Relaxed structures: FeCoPtNi

In FeCoPtNi, every Co atom was replaced by Mn or Pd. Each began in the structure of FeCoPtNi, and the atoms and the lattice relaxed within its symmetry.

FePdPtNi (Pmmm), held on the lattice of FeCoPtNi, spin-polarized, relaxed in PBEsol (GPAW):
{"group": "Pmmm", "cell": {"a": 3.59, "b": 3.617, "c": 3.696}, "sites": [["Fe", "1a", 0, 0, 0], ["Ni", "1d", 0.5, 0, 0.5], ["Pd", "1f", 0.5, 0.5, 0], ["Pt", "1g", 0, 0.5, 0.5]]}
